Computed properties of Pr2CuNi3B4 (C222)

This crystal was modelled from PrCo2B2 (I4/mmm) by replacing 25% of the Co by Cu in an ordered pattern, then replacing Co by Ni.

Structure relaxed by PBEsol in the program VASP. Also run on that structure: the hybrid HSE06 (our DFT code).

Computing times, on virtual CPUs of a shared AMD EPYC server
Method | k-points | One run
PBEsol (VASP) | 6×6×6 | not given
r2SCAN+SOC (VASP) | 6×6×6 | not given
HSE06 (our DFT code) | 6×6×6 | 22 min on 8 CPUs
HISS (our DFT code) | 6×6×6 | 26 min on 8 CPUs
One run is the wall time to compute the 10-atom cell from scratch, at fixed geometry with those k-points, plus any analysis of its bands, orbitals and charges, which differs between methods.

PBEsol: Without U the 4f levels lie too near the Fermi level. HSE06: An open 4f shell can settle in one of several states, which need not be the lowest. HSE06 tends to make a metal's bands too wide and its moments too large, so a GGA is often nearer to measurement. The density of states is a broadened average over interpolated bands, and can be 20% or more from the value at the Fermi level itself. The spins were started parallel, and another order may lie lower.

data_Pr2CuNi3B4
_symmetry_space_group_name_H-M 'C222'
_symmetry_Int_Tables_number 21
_cell_length_a 4.913
_cell_length_b 10.14
_cell_length_c 4.925
_cell_angle_alpha 90
_cell_angle_beta 90
_cell_angle_gamma 90
loop_
_atom_site_label
_atom_site_fract_x
_atom_site_fract_y
_atom_site_fract_z
B1 0.2566 0.1048 0.2423
Cu1 0 0 0.5
Ni1 0 0.5 0
Ni2 0 0.5 0.5
Ni3 0 0 0
Pr1 0.25 0.25 0.7474

Property | Method and value
Formation energy (eV/atom) | PBEsol gives −0.281
Spin moment per atom (μB) | PBEsol gives 0.48, HSE06 gives 0.59
Volume per atom (Å³) | PBEsol gives 12.27
Density of states at E_F (states/eV per atom) | PBEsol gives 1.87, HSE06 gives 0.40

It has no band gap in PBEsol, and the states at the Fermi level are mainly Pr f. It has none in HSE06 or HISS either. The machine-learned potential PET-OMat-S disagrees on the volume per atom, giving 13.25 Å³. PBEsol in our DFT code has no result, as it didn't converge within the allowed steps. rVV10+U in our DFT code has no result, as it didn't converge within the allowed steps.

At 0 K, the machine-learned potential PET-OMat-S finds no imaginary vibration in a supercell of 80 atoms.